Trigonal MgBe2Zn2S5 from first principles

The starting structure is that of ZnS (F-43m), with 2/5 of the Zn replaced by Be and 1/5 of the Zn replaced by Mg in one ordered arrangement.

r2SCAN: meta-GGA DFT (our DFT code), gave the structure
G0W0@r2SCAN: many-body GW (VASP), at the r2SCAN geometry

Computing times, on virtual CPUs of a shared AMD EPYC server
Method | k-points | One run
r2SCAN (our DFT code) | 7×7×7 | 82 s on 1 CPU
TASK (VASP) | 7×7×7 | not given
LAK (VASP) | 7×7×7 | not given
HSE06 (our DFT code) | 4×4×4 | 46 s on 2 CPUs
DD-r2SCANH (our DFT code) | 4×4×4 | 64 s on 2 CPUs
G0W0@r2SCAN (VASP) | 4×4×4 | not given
One run is the wall time to compute the 10-atom cell from scratch, at fixed geometry with those k-points, plus any analysis of its bands, orbitals and charges, which differs between methods. One run of DD-r2SCANH (our DFT code) leaves out the run for its permittivity.

The G0W0@r2SCAN gap is rough, as its basis and k-mesh aren't fully converged. The formation energy's elemental references include the S8 molecule. For the thermal conductivity, force constants were fitted to randomly displaced supercells, with k-meshes of their own, for the phonons' Boltzmann equation with three-phonon, four-phonon and isotope scattering. The crystal is perfect, ordered and at its 0 K volume, and conduction and scattering by electrons are left out. With r2SCAN or PBEsol, half of about 90 measured crystals came within a fifth and nine in ten within a factor of 2, not counting the softest and most anharmonic, for which no value is given. A random alloy can conduct several times less than an ordered one, and tens of times less if its masses differ widely. A learned potential lacks long-range dipole forces, and is typically 10 to 25% from DFT.

Method | Band gap (eV) | Formation energy (eV/atom) | Volume per atom (Å³) | Mean lattice thermal conductivity at 300 K (W/(m K))
r2SCAN | 3.34 | −1.155 | 18.08 | 14.9
G0W0@r2SCAN | 4.26 | n/a | n/a | n/a

In r2SCAN the valence edge is mainly S p.

At 0 K, r2SCAN finds no imaginary vibration at the zone centre.

The crystal is trigonal (R3m). Its primitive cell in POSCAR format:
MgBe2Zn2S5
1.0
3.6947 0 0
-1.8474 -3.1997 0
0 2.1331 -15.2964
Be Mg S Zn
2 1 5 2
Direct
0.9973 0.9945 0.9918
0.6042 0.2084 0.8126
0.2033 0.4065 0.6098
0.9516 0.9033 0.8549
0.5587 0.1173 0.676
0.1502 0.3004 0.4506
0.7474 0.4948 0.2422
0.3446 0.6892 0.0338
0.7976 0.5953 0.3929
0.3951 0.7903 0.1854